Relaxed structures: Ga7Te10

In Ga7Te10, one Ga atom in 14 (site 1 of 3) was replaced by In or Hg. All runs used one cell of 34 atoms, in which the atoms and the lattice relaxed.

In substituting for Ga (site 1 of 3) in Ga7Te10 (R32), 1 in 14, relaxed in r2SCAN (VASP):
{"group": "R3", "cell": {"a": 14.598, "c": 18.231}, "sites": [["Ga", "3a", 0, 0, 0.9232], ["Ga", "9b", 0.0025, 0.4132, 0.7502], ["Ga", "9b", 0.0772, 0.1938, 0.2701], ["Ga", "9b", 0.0828, 0.3409, 0.5849], ["Ga", "9b", 0.1924, 0.0752, 0.7294], ["In", "3a", 0, 0, 0.0674], ["Te", "3a", 0, 0, 0.3289], ["Te", "3a", 0, 0, 0.6695], ["Te", "9b", 0.0051, 0.1781, 0.5008], ["Te", "9b", 0.0299, 0.4655, 0.3932], ["Te", "9b", 0.0597, 0.8594, 0.1318], ["Te", "9b", 0.0853, 0.7505, 0.3331], ["Te", "9b", 0.1337, 0.3654, 0.9415], ["Te", "9b", 0.1909, 0.1331, 0.8686]]}

In substituting for Ga (site 1 of 3) in Ga7Te10 (R32), 1 in 14, relaxed in PBEsol (GPAW):
{"group": "R3", "cell": {"a": 14.281, "c": 17.957}, "sites": [["Ga", "3a", 0, 0, 0.924], ["Ga", "9b", 0.001, 0.4155, 0.7499], ["Ga", "9b", 0.0805, 0.1944, 0.27], ["Ga", "9b", 0.0846, 0.3383, 0.5846], ["Ga", "9b", 0.1929, 0.0786, 0.7299], ["In", "3a", 0, 0, 0.0686], ["Te", "3a", 0, 0, 0.3337], ["Te", "3a", 0, 0, 0.665], ["Te", "9b", 0.005, 0.1706, 0.5002], ["Te", "9b", 0.0297, 0.4669, 0.396], ["Te", "9b", 0.052, 0.8505, 0.1315], ["Te", "9b", 0.0766, 0.7418, 0.3333], ["Te", "9b", 0.1347, 0.3649, 0.9383], ["Te", "9b", 0.1913, 0.717, 0.536]]}

Hg substituting for Ga (site 1 of 3) in Ga7Te10 (R32), 1 in 14, relaxed in r2SCAN (VASP):
{"group": "R3", "cell": {"a": 14.617, "c": 18.208}, "sites": [["Ga", "3a", 0, 0, 0.9245], ["Ga", "9b", 0.0051, 0.4167, 0.7517], ["Ga", "9b", 0.0734, 0.192, 0.2682], ["Ga", "9b", 0.0847, 0.3436, 0.5851], ["Ga", "9b", 0.19, 0.0689, 0.7291], ["Hg", "3a", 0, 0, 0.0624], ["Te", "3a", 0, 0, 0.3296], ["Te", "3a", 0, 0, 0.6674], ["Te", "9b", 0.0074, 0.1796, 0.501], ["Te", "9b", 0.026, 0.4652, 0.3935], ["Te", "9b", 0.0593, 0.8593, 0.133], ["Te", "9b", 0.0916, 0.7576, 0.3351], ["Te", "9b", 0.1338, 0.3633, 0.9423], ["Te", "9b", 0.1896, 0.132, 0.8666]]}

Hg substituting for Ga (site 1 of 3) in Ga7Te10 (R32), 1 in 14, relaxed in PBEsol (GPAW):
{"group": "R3", "cell": {"a": 14.275, "c": 17.907}, "sites": [["Ga", "3a", 0, 0, 0.9273], ["Ga", "9b", 0.0022, 0.4187, 0.751], ["Ga", "9b", 0.0779, 0.1931, 0.2676], ["Ga", "9b", 0.0873, 0.3406, 0.5844], ["Ga", "9b", 0.1911, 0.0735, 0.7298], ["Hg", "3a", 0, 0, 0.0673], ["Te", "3a", 0, 0, 0.3335], ["Te", "3a", 0, 0, 0.6629], ["Te", "9b", 0.0005, 0.5856, 0.0028], ["Te", "9b", 0.0073, 0.1706, 0.5003], ["Te", "9b", 0.026, 0.4658, 0.3965], ["Te", "9b", 0.0506, 0.8485, 0.1318], ["Te", "9b", 0.1344, 0.3633, 0.938], ["Te", "9b", 0.1907, 0.1417, 0.8675]]}
